Relaxed structures: SiO2

A uniaxial stress strained SiO2 along [11-20]. Positive strain is tensile. The atoms and the rest of the lattice relaxed, so that the only stress is the imposed one.

SiO2 (P6222), -2% uniaxial strain along [11-20], relaxed in PBE (VASP):
{"group": "C222", "cell": {"a": 5.005, "b": 8.869, "c": 5.645}, "sites": [["O", "4g", 0, 0.2068, 0], ["O", "8l", 0.189, 0.3955, 0.6659], ["Si", "2c", 0, 0.5, 0.5], ["Si", "4k", 0.25, 0.25, 0.8314]]}

SiO2 (P6222), -1% uniaxial strain along [11-20], relaxed in PBE (VASP):
{"group": "C222", "cell": {"a": 5.056, "b": 8.858, "c": 5.617}, "sites": [["O", "4g", 0, 0.2076, 0], ["O", "8l", 0.1883, 0.3957, 0.6662], ["Si", "2c", 0, 0.5, 0.5], ["Si", "4k", 0.25, 0.25, 0.8323]]}

SiO2 (P6222), +1% uniaxial strain along [11-20], relaxed in PBE (VASP):
{"group": "C222", "cell": {"a": 5.158, "b": 8.834, "c": 5.559}, "sites": [["O", "4g", 0, 0.2088, 0], ["O", "8l", 0.1869, 0.396, 0.6671], ["Si", "2c", 0, 0.5, 0.5], ["Si", "4k", 0.25, 0.25, 0.8344]]}

SiO2 (P6222), +2% uniaxial strain along [11-20], relaxed in PBE (VASP):
{"group": "C222", "cell": {"a": 5.209, "b": 8.823, "c": 5.53}, "sites": [["O", "4g", 0, 0.2093, 0], ["O", "8l", 0.1862, 0.3962, 0.6676], ["Si", "2c", 0, 0.5, 0.5], ["Si", "4k", 0.25, 0.25, 0.8355]]}

SiO2 (P6222), +2% uniaxial strain along [11-20], other dimensions held, relaxed in PBE (VASP):
{"group": "C222", "cell": {"a": 5.209, "b": 8.846, "c": 5.588}, "sites": [["O", "4g", 0, 0.2102, 0], ["O", "8l", 0.1849, 0.3956, 0.6674], ["Si", "2c", 0, 0.5, 0.5], ["Si", "4k", 0.25, 0.25, 0.8352]]}
